Relaxed structures: Ti4S5Se3

The S and Se atoms of Ti4S5Se3 were arranged in different patterns on the sites that they share. All patterns used one cell of 12 atoms with 8 of these sites, and the atoms and the lattice relaxed.

Ti4S5Se3 (P3m1), P3m1 order with 25% unlike pairs, relaxed in PBE+D3(BJ):
{"group": "P3m1", "cell": {"a": 3.361, "c": 23.732}, "sites": [["S", "1a", 0, 0, 0.3096], ["S", "1c", "2/3", "1/3", 0.0652], ["S", "1c", "2/3", "1/3", 0.1904], ["S", "1c", "2/3", "1/3", 0.5611], ["S", "1c", "2/3", "1/3", 0.6862], ["Se", "1a", 0, 0, 0.4405], ["Se", "1a", 0, 0, 0.8065], ["Se", "1a", 0, 0, 0.9442], ["Ti", "1a", 0, 0, 0.128], ["Ti", "1a", 0, 0, 0.6235], ["Ti", "1c", "2/3", "1/3", 0.3693], ["Ti", "1c", "2/3", "1/3", 0.8755]]}

Ti4S5Se3 (P3m1), P3m1 order with 30% unlike pairs, relaxed in PBE+D3(BJ):
{"group": "P3m1", "cell": {"a": 3.363, "c": 23.749}, "sites": [["S", "1a", 0, 0, 0.1921], ["S", "1a", 0, 0, 0.5634], ["S", "1a", 0, 0, 0.6882], ["S", "1b", "1/3", "2/3", 0.3124], ["S", "1b", "1/3", "2/3", 0.9387], ["Se", "1a", 0, 0, 0.0611], ["Se", "1b", "1/3", "2/3", 0.4433], ["Se", "1b", "1/3", "2/3", 0.8079], ["Ti", "1a", 0, 0, 0.3722], ["Ti", "1a", 0, 0, 0.8789], ["Ti", "1b", "1/3", "2/3", 0.1324], ["Ti", "1b", "1/3", "2/3", 0.6257]]}

Ti4S5Se3 (P3m1), P3m1 order with 15% unlike pairs, relaxed in PBE+D3(BJ):
{"group": "P3m1", "cell": {"a": 3.362, "c": 23.809}, "sites": [["S", "1a", 0, 0, 0.065], ["S", "1a", 0, 0, 0.1897], ["S", "1a", 0, 0, 0.6933], ["S", "1b", "1/3", "2/3", 0.308], ["S", "1b", "1/3", "2/3", 0.8134], ["Se", "1a", 0, 0, 0.5627], ["Se", "1b", "1/3", "2/3", 0.4385], ["Se", "1b", "1/3", "2/3", 0.9441], ["Ti", "1a", 0, 0, 0.3676], ["Ti", "1a", 0, 0, 0.8731], ["Ti", "1b", "1/3", "2/3", 0.1273], ["Ti", "1b", "1/3", "2/3", 0.6337]]}

Ti4S5Se3 (P3m1), P3m1 order with 10% unlike pairs, relaxed in PBE+D3(BJ):
{"group": "P3m1", "cell": {"a": 3.361, "c": 23.751}, "sites": [["S", "1a", 0, 0, 0.0691], ["S", "1a", 0, 0, 0.194], ["S", "1a", 0, 0, 0.556], ["S", "1b", "1/3", "2/3", 0.3117], ["S", "1b", "1/3", "2/3", 0.4367], ["Se", "1a", 0, 0, 0.6869], ["Se", "1b", "1/3", "2/3", 0.8113], ["Se", "1b", "1/3", "2/3", 0.9489], ["Ti", "1a", 0, 0, 0.3741], ["Ti", "1a", 0, 0, 0.8801], ["Ti", "1b", "1/3", "2/3", 0.1319], ["Ti", "1b", "1/3", "2/3", 0.6156]]}
